Monoclinic KLiH2Te2 from first principles

This crystal was derived from KNaH2S2 (Pm; itself made from NaHS by substitution) by replacing S by Te, then replacing Na by Li.

How was it computed?
We optimised the atoms and lattice with plane-wave PBE in GPAW, keeping the symmetry. We then ran the hybrid r2SCANh (VASP) on the result. For comparison we relaxed it with the machine-learned potential MACE-MPA-0.

Computing times, on virtual CPUs of a shared server
Method | k-points | One run
PBE (GPAW) | 6×5×4 | 75 s on 2 CPUs
SCAN (VASP) | 6×5×4 | not given
r2SCANh (VASP) | 3×3×2 | not given
MACE-MPA-0 | n/a | under 1 s on 1 CPU
One run is the wall time to compute the 6-atom cell from scratch, at fixed geometry with those k-points, plus any analysis of its bands, orbitals and charges, which differs between methods.

An atom moved by 2.4 Å as the cell relaxed, so its bonds may not be those that it was built with. The cell's proportions changed by 59% as it relaxed. Spin-orbit coupling is left out of the properties listed below, though the crystal holds Te.

Where are the atoms?
The crystal is monoclinic, Pm (No. 6), with a = 4.799 Å, b = 5.218 Å, c = 7.157 Å, β = 105.2°. Its sites are H 1a (0.640, 0, 0.532), 1b (0.538, 1/2, 0.771); Li 1a (0.129, 0, 0.538); Te 1a (0.532, 0, 0.287), 1b (0.174, 1/2, 0.706); K 1b (0.987, 1/2, 0.165).

What is known of its stability?
At 0 K, MACE-MPA-0 finds almost no stiffness against one strain.

What does the calculation predict?
Property | PBE | r2SCANh | MACE-MPA-0
Band gap (eV) | 2.31 | 3.25 | n/a
Formation energy (eV/atom) | −0.439 | n/a | −0.497
Volume per atom (Å³) | 28.83 | n/a | 28.86
Harmonic-mean electron mass (m_e) | 0.537 | n/a | n/a

In PBE the gap is direct; the valence edge is mainly Te p; the conduction edge is mainly Te s and Te p. Local-orbital PBEsol in the program CP2K has no result, as it failed a test of convergence. Local-orbital BLYP in the program SIESTA has no result, as its relaxation didn't settle in 14 steps.